Crystal record: V12Mo2SiGe (Fm-3)

This crystal was built from V6MoSi (Pm-3) by replacing 50% of the Si by Ge in an ordered pattern.

Method
VASP relaxed the cell in r2SCAN, with PBE PAW potentials (Si, V_sv, Ge_d, Mo_sv), a 500 eV cutoff, Gaussian smearing of 0.1 eV. That geometry also served for the hybrid HSE06 (VASP). A copy was also relaxed with PBEsol (GPAW) and the machine-learned potential PET-OMAD-S.

Computing times, on virtual CPUs of a shared Intel Xeon server
Method | k-points | One run
r2SCAN (VASP) | 6×6×6 | not given
r2SCAN (GPAW) | 6×6×6 | 34 min on 8 CPUs
PBEsol (GPAW) | 6×6×6 | 5.7 min on 4 CPUs
LAK (VASP) | 6×6×6 | not given
OFR2 (VASP) | 6×6×6 | not given
HSE06 (VASP) | 6×6×6 | not given
PET-OMAD-S | n/a | under 1 s on 1 CPU
PBEsol+DMFT (w2dynamics) | 6×6×6 | not given
One run is the wall time to compute the 16-atom cell from scratch, at fixed geometry with those k-points, plus any analysis of its bands, orbitals and charges, which differs between methods. HSE06 (VASP) takes its exact exchange from every second k-point along each axis. DMFT's k-points and times are for primitive cells, which can have fewer atoms, and one run covers its bands and all the iterations of its loop.

HSE06 tends to make a metal's bands too wide and its moments too large, so a GGA is often nearer to measurement. The density of states is a broadened average over interpolated bands, and can be 20% or more from the value at the Fermi level itself.

Properties
Property | r2SCAN | HSE06 | PBEsol | PET-OMAD-S
Formation energy (eV/atom) | −0.211 | n/a | −0.217 | −0.193
Volume per atom (Å³) | 13.56 | n/a | 13.33 | 13.31
Bulk modulus (GPa) | n/a | n/a | n/a | 184
Density of states within 0.4 eV of E_F (states/eV per atom) | 0.89 | 0.60 | 0.97 | n/a

It has no band gap in r2SCAN, and the states at the Fermi level are mainly V d. It has none in HSE06 either. Dynamical mean-field theory (PBEsol+DMFT in w2dynamics; U = 3.2 eV and J = 0.53 eV on Mo d; U = 4.9 eV and J = 0.64 eV on V d) describes the paramagnet at 600 K. Such results depend on U and J. The paramagnet is a Fermi liquid. It has a mass enhancement of 1.2 and no large unscreened d moment.

Stability
At 0 K, PET-OMAD-S finds no imaginary vibration at the zone centre.

Structure
The crystal is cubic (Fm-3). Its primitive cell in fractional coordinates:
a, b, c = 6.744, 6.744, 6.744 Å; α, β, γ = 90°, 60°, 60°
Ge 0.5 0.25 0.75
Si 0.5 0.75 0.25
V 0.2499 0.1228 0.1273
V 0.2499 0.6273 0.6228
V 0.7501 0.8727 0.8772
V 0.7501 0.3772 0.3727
V 0.5 0.8727 0.6228
V 0.5 0.3772 0.1273
V 0.5 0.1228 0.3727
V 0.5 0.6273 0.8772
V 0.9954 0.3772 0.8772
V 0.0046 0.8727 0.3727
V 0.9954 0.6273 0.1273
V 0.0046 0.1228 0.6228
Mo 0 0 0
Mo 0 0.5 0.5